Relaxed structures: InP

In InP, one P atom in 18 was replaced by Ge, As or Sb. All runs used one cell of 36 atoms, in which the atoms and the lattice relaxed.

Ge substituting for P in InP (P63mc), 1 in 18, relaxed in r2SCAN:
{"group": "R3m", "cell": {"a": 12.512, "c": 20.651}, "sites": [["Ge", "3a", 0, 0, 0.654], ["In", "3a", 0, 0, 0.1118], ["In", "3a", 0, 0, 0.4445], ["In", "3a", 0, 0, 0.7789], ["In", "9b", 0.1096, 0.5548, 0.2757], ["In", "9b", 0.1107, 0.5553, 0.9446], ["In", "9b", 0.1107, 0.5554, 0.6119], ["In", "18c", 0.0003, 0.3348, 0.4441], ["P", "3a", 0, 0, 0.3197], ["P", "3a", 0, 0, 0.9872], ["P", "9b", 0.1093, 0.5547, 0.1515], ["P", "9b", 0.1107, 0.5553, 0.82], ["P", "9b", 0.1108, 0.5554, 0.4883], ["P", "18c", 0.0006, 0.3338, 0.6532]]}

Ge substituting for P in InP (P63mc), 1 in 18, relaxed in PBEsol:
{"group": "R3m", "cell": {"a": 12.45, "c": 20.547}, "sites": [["Ge", "3a", 0, 0, 0.6541], ["In", "3a", 0, 0, 0.1118], ["In", "3a", 0, 0, 0.4444], ["In", "3a", 0, 0, 0.7792], ["In", "9b", 0.1095, 0.5548, 0.2755], ["In", "9b", 0.1106, 0.5553, 0.612], ["In", "9b", 0.1106, 0.5553, 0.9446], ["In", "18c", 0.0004, 0.3349, 0.444], ["P", "3a", 0, 0, 0.3197], ["P", "3a", 0, 0, 0.9872], ["P", "9b", 0.1093, 0.5547, 0.1514], ["P", "9b", 0.1106, 0.5553, 0.8199], ["P", "9b", 0.1108, 0.5554, 0.4884], ["P", "18c", 0.0006, 0.3336, 0.6531]]}

As substituting for P in InP (P63mc), 1 in 18, relaxed in r2SCAN:
{"group": "R3m", "cell": {"a": 12.53, "c": 20.576}, "sites": [["As", "3a", 0, 0, 0.6531], ["In", "3a", 0, 0, 0.1112], ["In", "3a", 0, 0, 0.4447], ["In", "3a", 0, 0, 0.7809], ["In", "9b", 0.1064, 0.5532, 0.2766], ["In", "9b", 0.1107, 0.5554, 0.6117], ["In", "9b", 0.1111, 0.2221, 0.2778], ["In", "18c", 0.0005, 0.3333, 0.7777], ["P", "3a", 0, 0, 0.3197], ["P", "3a", 0, 0, 0.9864], ["P", "9b", 0.1103, 0.5551, 0.4871], ["P", "9b", 0.1104, 0.5552, 0.1522], ["P", "9b", 0.111, 0.5555, 0.8196], ["P", "18c", 0.0006, 0.3335, 0.9864]]}

As substituting for P in InP (P63mc), 1 in 18, relaxed in PBEsol:
{"group": "R3m", "cell": {"a": 12.47, "c": 20.471}, "sites": [["As", "3a", 0, 0, 0.6532], ["In", "3a", 0, 0, 0.1112], ["In", "3a", 0, 0, 0.4447], ["In", "3a", 0, 0, 0.7811], ["In", "9b", 0.1062, 0.5531, 0.2766], ["In", "9b", 0.1107, 0.5553, 0.6118], ["In", "9b", 0.111, 0.2221, 0.2777], ["In", "18c", 0, 0.3338, 0.4444], ["P", "3a", 0, 0, 0.3197], ["P", "3a", 0, 0, 0.9864], ["P", "9b", 0.1102, 0.5551, 0.4872], ["P", "9b", 0.1104, 0.5552, 0.1521], ["P", "9b", 0.111, 0.5555, 0.8196], ["P", "18c", 0.0007, 0.3336, 0.9864]]}

Sb substituting for P in InP (P63mc), 1 in 18, relaxed in r2SCAN:
{"group": "R3m", "cell": {"a": 12.579, "c": 20.664}, "sites": [["In", "3a", 0, 0, 0.1114], ["In", "3a", 0, 0, 0.4449], ["In", "3a", 0, 0, 0.7874], ["In", "9b", 0.0965, 0.5482, 0.2739], ["In", "9b", 0.1098, 0.5549, 0.613], ["In", "9b", 0.111, 0.222, 0.2776], ["In", "18c", 0.0001, 0.3349, 0.444], ["P", "3a", 0, 0, 0.3198], ["P", "3a", 0, 0, 0.9866], ["P", "9b", 0.1086, 0.5543, 0.489], ["P", "9b", 0.1087, 0.5544, 0.1503], ["P", "9b", 0.1108, 0.5554, 0.8195], ["P", "18c", 0.0018, 0.3337, 0.9864], ["Sb", "3a", 0, 0, 0.6535]]}

Sb substituting for P in InP (P63mc), 1 in 18, relaxed in PBEsol:
{"group": "R3m", "cell": {"a": 12.517, "c": 20.555}, "sites": [["In", "3a", 0, 0, 0.1114], ["In", "3a", 0, 0, 0.4449], ["In", "3a", 0, 0, 0.7877], ["In", "9b", 0.0964, 0.5482, 0.2737], ["In", "9b", 0.1097, 0.5549, 0.6132], ["In", "9b", 0.111, 0.222, 0.2775], ["In", "18c", 0.0001, 0.335, 0.444], ["P", "3a", 0, 0, 0.3198], ["P", "3a", 0, 0, 0.9865], ["P", "9b", 0.1085, 0.5543, 0.4891], ["P", "9b", 0.1088, 0.5544, 0.1502], ["P", "9b", 0.1108, 0.5554, 0.8194], ["P", "18c", 0.0017, 0.3338, 0.9864], ["Sb", "3a", 0, 0, 0.6536]]}
